Relaxed structures: SiO2

A uniaxial stress strained SiO2 along [001]. Positive strain is tensile. The atoms and the rest of the lattice relaxed, so that the only stress is the imposed one.

SiO2 (C2/c), -1.6% uniaxial strain along [001], relaxed in PBEsol (Quantum ESPRESSO):
{"group": "C2/c", "cell": {"a": 8.939, "b": 4.913, "c": 8.741, "beta": 112.28}, "sites": [["O", "4c", 0.25, 0.25, 0], ["O", "4e", 0, 0.0469, 0.75], ["O", "8f", 0.2045, 0.3768, 0.6909], ["Si", "8f", 0.1876, 0.1399, 0.8128]]}

SiO2 (C2/c), -0.8% uniaxial strain along [001], relaxed in PBEsol (Quantum ESPRESSO):
{"group": "C2/c", "cell": {"a": 8.918, "b": 4.931, "c": 8.812, "beta": 112.24}, "sites": [["O", "4c", 0.25, 0.25, 0], ["O", "4e", 0, 0.0522, 0.75], ["O", "8f", 0.2032, 0.3884, 0.6945], ["Si", "8f", 0.1877, 0.1472, 0.8129]]}

SiO2 (C2/c), +0.8% uniaxial strain along [001], relaxed in PBEsol (Quantum ESPRESSO):
{"group": "C2/c", "cell": {"a": 8.864, "b": 4.968, "c": 8.954, "beta": 112.01}, "sites": [["O", "4c", 0.25, 0.25, 0], ["O", "4e", 0, 0.0657, 0.75], ["O", "8f", 0.2007, 0.4164, 0.7033], ["Si", "8f", 0.1879, 0.1645, 0.8131]]}

SiO2 (C2/c), +1.6% uniaxial strain along [001], relaxed in PBEsol (Quantum ESPRESSO):
{"group": "C2/c", "cell": {"a": 8.829, "b": 4.985, "c": 9.025, "beta": 111.77}, "sites": [["O", "4c", 0.25, 0.25, 0], ["O", "4e", 0, 0.0749, 0.75], ["O", "8f", 0.1994, 0.4343, 0.7091], ["Si", "8f", 0.188, 0.1756, 0.8132]]}

SiO2 (C2/c), +1.6% uniaxial strain along [001], other dimensions held, relaxed in PBEsol (Quantum ESPRESSO):
{"group": "C2/c", "cell": {"a": 8.907, "b": 4.951, "c": 9.025, "beta": 112.43}, "sites": [["O", "4c", 0.25, 0.25, 0], ["O", "4e", 0, 0.0701, 0.75], ["O", "8f", 0.2008, 0.4222, 0.7052], ["Si", "8f", 0.1878, 0.1684, 0.8132]]}
